Relaxed structures: TiCr2

In TiCr2, one Cr atom in 16 was replaced by V, Cu or Sb. All runs used one cell of 24 atoms, in which the atoms and the lattice relaxed.

V substituting for Cr in TiCr2 (Fd-3m), 1 in 16, relaxed in r2SCAN:
{"group": "R-3m", "cell": {"a": 9.655, "c": 11.884}, "sites": [["Cr", "9e", 0, 0.5, 0], ["Cr", "18g", 0, 0.2499, 0.5], ["Cr", "18h", 0.0837, 0.1674, 0.1686], ["Ti", "6c", 0, 0, 0.3759], ["Ti", "18h", 0.001, 0.5005, 0.375], ["V", "3a", 0, 0, 0]]}

V substituting for Cr in TiCr2 (Fd-3m), 1 in 16, relaxed in PBEsol:
{"group": "R-3m", "cell": {"a": 9.592, "c": 11.801}, "sites": [["Cr", "9e", 0, 0.5, 0], ["Cr", "18g", 0, 0.25, 0.5], ["Cr", "18h", 0.0836, 0.1673, 0.1684], ["Ti", "6c", 0, 0, 0.3759], ["Ti", "18h", 0.001, 0.5005, 0.375], ["V", "3a", 0, 0, 0]]}

V substituting for Cr in TiCr2 (Fd-3m), 1 in 16, relaxed in r2SCAN+rVV10:
{"group": "R-3m", "cell": {"a": 9.633, "c": 11.856}, "sites": [["Cr", "9e", 0, 0.5, 0], ["Cr", "18g", 0, 0.2499, 0.5], ["Cr", "18h", 0.0837, 0.1674, 0.1685], ["Ti", "6c", 0, 0, 0.3758], ["Ti", "18h", 0.001, 0.5005, 0.375], ["V", "3a", 0, 0, 0]]}

V substituting for Cr in TiCr2 (Fd-3m), 1 in 16, relaxed in HSE06:
{"group": "R-3m", "cell": {"a": 9.588, "c": 11.814}, "sites": [["Cr", "9e", 0, 0.5, 0], ["Cr", "18g", 0, 0.2499, 0.5], ["Cr", "18h", 0.0838, 0.1675, 0.1687], ["Ti", "6c", 0, 0, 0.3758], ["Ti", "18h", 0.0008, 0.5004, 0.3749], ["V", "3a", 0, 0, 0]]}

Cu substituting for Cr in TiCr2 (Fd-3m), 1 in 16, relaxed in r2SCAN:
{"group": "R-3m", "cell": {"a": 9.594, "c": 11.97}, "sites": [["Cr", "9e", 0, 0.5, 0], ["Cr", "18g", 0, 0.2507, 0.5], ["Cr", "18h", 0.0825, 0.165, 0.1706], ["Cu", "3a", 0, 0, 0], ["Ti", "6c", 0, 0, 0.3758], ["Ti", "18h", 0.0014, 0.5007, 0.3744]]}

Cu substituting for Cr in TiCr2 (Fd-3m), 1 in 16, relaxed in PBEsol:
{"group": "R-3m", "cell": {"a": 9.528, "c": 11.906}, "sites": [["Cr", "9e", 0, 0.5, 0], ["Cr", "18g", 0, 0.2508, 0.5], ["Cr", "18h", 0.0825, 0.165, 0.1703], ["Cu", "3a", 0, 0, 0], ["Ti", "6c", 0, 0, 0.3761], ["Ti", "18h", 0.0014, 0.5007, 0.3743]]}

Cu substituting for Cr in TiCr2 (Fd-3m), 1 in 16, relaxed in r2SCAN+rVV10:
{"group": "R-3m", "cell": {"a": 9.571, "c": 11.942}, "sites": [["Cr", "9e", 0, 0.5, 0], ["Cr", "18g", 0, 0.2508, 0.5], ["Cr", "18h", 0.0825, 0.1651, 0.1705], ["Cu", "3a", 0, 0, 0], ["Ti", "6c", 0, 0, 0.3758], ["Ti", "18h", 0.0012, 0.5006, 0.3744]]}

Cu substituting for Cr in TiCr2 (Fd-3m), 1 in 16, relaxed in HSE06:
{"group": "R-3m", "cell": {"a": 9.536, "c": 11.9}, "sites": [["Cr", "9e", 0, 0.5, 0], ["Cr", "18g", 0, 0.2505, 0.5], ["Cr", "18h", 0.0825, 0.1651, 0.1716], ["Cu", "3a", 0, 0, 0], ["Ti", "6c", 0, 0, 0.3755], ["Ti", "18h", 0.002, 0.501, 0.3745]]}

Sb substituting for Cr in TiCr2 (Fd-3m), 1 in 16, relaxed in r2SCAN:
{"group": "R-3m", "cell": {"a": 9.671, "c": 12.124}, "sites": [["Cr", "9e", 0, 0.5, 0], ["Cr", "18g", 0, 0.2484, 0.5], ["Cr", "18h", 0.0863, 0.1726, 0.1757], ["Sb", "3a", 0, 0, 0], ["Ti", "6c", 0, 0, 0.3761], ["Ti", "18h", 0.0056, 0.5028, 0.3762]]}

Sb substituting for Cr in TiCr2 (Fd-3m), 1 in 16, relaxed in PBEsol:
{"group": "R-3m", "cell": {"a": 9.609, "c": 12.046}, "sites": [["Cr", "9e", 0, 0.5, 0], ["Cr", "18g", 0, 0.2484, 0.5], ["Cr", "18h", 0.0861, 0.1723, 0.1758], ["Sb", "3a", 0, 0, 0], ["Ti", "6c", 0, 0, 0.3764], ["Ti", "18h", 0.0055, 0.5027, 0.376]]}

Sb substituting for Cr in TiCr2 (Fd-3m), 1 in 16, relaxed in r2SCAN+rVV10:
{"group": "R-3m", "cell": {"a": 9.649, "c": 12.095}, "sites": [["Cr", "9e", 0, 0.5, 0], ["Cr", "18g", 0, 0.2484, 0.5], ["Cr", "18h", 0.0863, 0.1725, 0.1756], ["Sb", "3a", 0, 0, 0], ["Ti", "6c", 0, 0, 0.3761], ["Ti", "18h", 0.0055, 0.5028, 0.3761]]}

Sb substituting for Cr in TiCr2 (Fd-3m), 1 in 16, relaxed in HSE06:
{"group": "R-3m", "cell": {"a": 9.598, "c": 12.065}, "sites": [["Cr", "9e", 0, 0.5, 0], ["Cr", "18g", 0, 0.2483, 0.5], ["Cr", "18h", 0.087, 0.1741, 0.1755], ["Sb", "3a", 0, 0, 0], ["Ti", "6c", 0, 0, 0.3751], ["Ti", "18h", 0.0057, 0.5028, 0.3768]]}
